Computed properties of AlTaSe4 (I41md)

AlTaSe4 was derived from VTaO4 (I41md) by replacing V by Al, then replacing O by Se.

VASP relaxed the cell in r2SCAN, with PBE PAW potentials (Al, Se, Ta_pv), a 520 eV cutoff, Gaussian smearing of 0.1 eV. That geometry also served for LDA (GPAW). A copy was also relaxed with PBEsol (Quantum ESPRESSO) and the machine-learned potential SevenNet-0.

Computing times, on virtual CPUs of a shared Intel Xeon server
Method | k-points | One run
r2SCAN (VASP) | 6×6×6 | not given
r2SCAN (GPAW) | 6×6×6 | 5.4 min on 8 CPUs
PBEsol (Quantum ESPRESSO) | 6×6×6 | not given
LDA (GPAW) | 6×6×6 | 2.5 min on 6 CPUs
rSCAN (GPAW) | 6×6×6 | 8.2 min on 8 CPUs
SevenNet-0 | n/a | under 1 s on 1 CPU
One run is the wall time to compute the 12-atom cell from scratch, at fixed geometry with those k-points, plus any analysis of its bands, orbitals and charges, which differs between methods.

A machine-learned potential finds that this structure, once disturbed, distorts and gains at least 10 meV per atom. The density of states is a broadened average over interpolated bands, and can be 20% or more from the value at the Fermi level itself.

{"space_group": "I41md (No. 109)", "abc_angstrom": [8.645, 8.645, 7.473], "angles": [90, 90, 90], "sites": [["Se", "8b", 0.1996, 0, 0.4974], ["Se", "8b", 0.1924, 0, 0], ["Al", "4a", 0, 0, 0.7459], ["Ta", "4a", 0, 0, 0.2591]]}

Property | r2SCAN | PBEsol | SevenNet-0 | LDA
Formation energy (eV/atom) | −0.720 | −0.578 | −0.615 | n/a
Volume per atom (Å³) | 23.27 | 22.80 | 23.89 | n/a
Density of states within 0.4 eV of E_F (states/eV per atom) | 0.20 | 0.28 | n/a | 0.29

It has no band gap in r2SCAN, and the states at the Fermi level are mainly Se p and Ta d.

At 0 K, SevenNet-0 finds it unstable, with imaginary vibration at the zone centre (down to 38i cm⁻¹).